Lu2Mn3Co4 (R-3m)

The starting structure is that of Tm2Co7 (R-3m), with the Co on one of its sites replaced by Mn, and Tm replaced by Lu.

Method
VASP relaxed the atoms and the lattice in PBE, with PBE PAW potentials (Mn_pv, Co, Lu_3), a 520 eV cutoff, Gaussian smearing of 0.1 eV and 6×6×6 k-points along the computed cell's own vectors. The spins are collinear and spin–orbit coupling is left out, so no moment has an orbital part. An atom's moment is the part within a sphere round it, so the atoms' moments needn't add up to the cell's. In a test, such moments on V to Ni lay typically 0.2 to 0.4 μB from measured ordered moments.

Computing times, on virtual CPUs of a shared server
Method | k-points | Work | Runs | Total CPU time
PBE (VASP) | 6×6×6 | 1 cell of 18 atoms, relaxed | 5 | 29 h
A total includes any relaxation, mostly from another method's geometry, and further runs for band edges, spin states, other properties or references, whose cells and meshes can differ.

The PBE formation energy is against the pure elements, each relaxed by the same method, and has no fitted corrections. In a test on known compounds, such values lay typically 0.05 eV per atom from measured enthalpies, and over 0.18 in one case of ten. It doesn't show whether the crystal is stable against other compounds.

Structure
The crystal is trigonal (R-3m). Its 18-atom cell in extended XYZ format, in Å:
18
Lattice="2.4451 4.2351 0 -2.4451 4.2351 0 0 -2.8234 12.1361" pbc="T T T"
Mn 1.233 3.535 8.176
Mn 0 1.399 8.176
Mn -1.233 3.535 8.176
Mn -1.233 2.111 3.96
Mn 0 4.247 3.96
Mn 1.233 2.111 3.96
Co 0 2.823 6.068
Co 0 5.647 1.968
Co 0 0 10.168
Co 0 2.823 10.162
Co 0 2.823 1.975
Co 0 4.235 0
Co 1.223 2.118 0
Co -1.223 2.118 0
Lu 0 5.647 10.233
Lu 0 0 1.903
Lu 0 5.647 6.684
Lu 0 0 5.452

Spin moments in μB, in the same order of atoms:
PBE: 1.12 1.12 1.12 1.12 1.12 1.12 1.05 1.32 1.32 1.25 1.25 1.46 1.46 1.46 −0.23 −0.23 −0.21 −0.21

Results
Net spin moment of the 18-atom cell: PBE gives 16.32 μB
Formation energy: PBE gives −0.065 eV/atom
Volume: PBE gives 13.96 Å³ per atom

In PBE the state given has parallel spins, and no gap or one of under 0.1 eV. Its spins started with sizes of 4 μB on Mn and 2.5 μB on Co. The crystal was first relaxed from a start with parallel spins, and one other pattern of signs was then tried at that geometry. That ended with much the same moments as the first. An order that wasn't tried may lie lower. The relaxation kept the symmetry of the atoms and their starting spins. Any distortions of under 0.02 Å were then averaged out.